Computed properties of ZrTi3N4H4 (I4mm)

ZrTi3N4H4 was derived from ZrNH (F-43m) by rearranging the H and N atoms into a pattern of space group P4/nmm, then replacing 75% of the Zr by Ti in an ordered pattern.

Method
We optimised the atoms and lattice with plane-wave r2SCAN in VASP, keeping the symmetry. For comparison we relaxed it with PBEsol (VASP) and the machine-learned potential PET-MAD-S 1.6.

Computing times, on virtual CPUs of a shared Intel Xeon server
Method | k-points | One run
r2SCAN (VASP) | 6×6×6 | 3.4 min on 1 CPU
PBEsol (VASP) | 6×6×6 | 1.7 min on 1 CPU
MS0 (VASP) | 6×6×6 | 5.4 min on 1 CPU
PET-MAD-S 1.6 | n/a | under 1 s on 1 CPU
One run is the wall time to compute the 12-atom cell from scratch, at fixed geometry with those k-points, plus any analysis of its bands, orbitals and charges, which differs between methods.

A machine-learned potential finds that this structure, once disturbed, distorts and gains at least 133 meV per atom. Optical values are for the mean permittivity over polarisations, from direct transitions, broadened by 0.1 eV or more, and lack excitons, local fields and phonons. They have a k-mesh of their own (10×10×10), which can leave them a few per cent off. Free electrons have Gaussian fillings of 0.2 eV here, and an assumed damping of 0.1 eV. In tests on known metals, the reflectance of orange or red light was typically 5 points off, but up to 30 in coloured ones such as copper and gold.

Structure
The crystal is tetragonal (I4mm). Its primitive cell in fractional coordinates:
a, b, c = 5.026, 5.026, 5.967 Å; α, β, γ = 65.09°, 114.91°, 90°
H 0.8773 0.6227 0.2456
H 0.3683 0.1317 0.2456
H 0.3683 0.6227 0.2456
H 0.8773 0.1317 0.2456
N 0.625 0.3673 0.7577
N 0.1327 0.875 0.7577
N 0.1327 0.3673 0.7577
N 0.625 0.875 0.7577
Ti 0.4718 0.5282 0.9437
Ti 0.9718 0.0282 0.9437
Ti 0.2844 0.2156 0.5688
Zr 0.7652 0.7348 0.5303

Stability
At 0 K, PBEsol finds it unstable, with imaginary vibration at the zone centre (down to 962i cm⁻¹).

Properties
Formation energy (eV/atom): r2SCAN gives −0.888, PBEsol gives −0.837, PET-MAD-S 1.6 gives −0.878
Volume per atom (Å³): r2SCAN gives 10.09, PBEsol gives 9.84, PET-MAD-S 1.6 gives 10.18
Reflectance at 589 nm (%): r2SCAN gives 34.9, PBEsol gives 41.0
Refractive index at 589 nm: r2SCAN gives 3.80, PBEsol gives 4.26

It has no band gap in r2SCAN.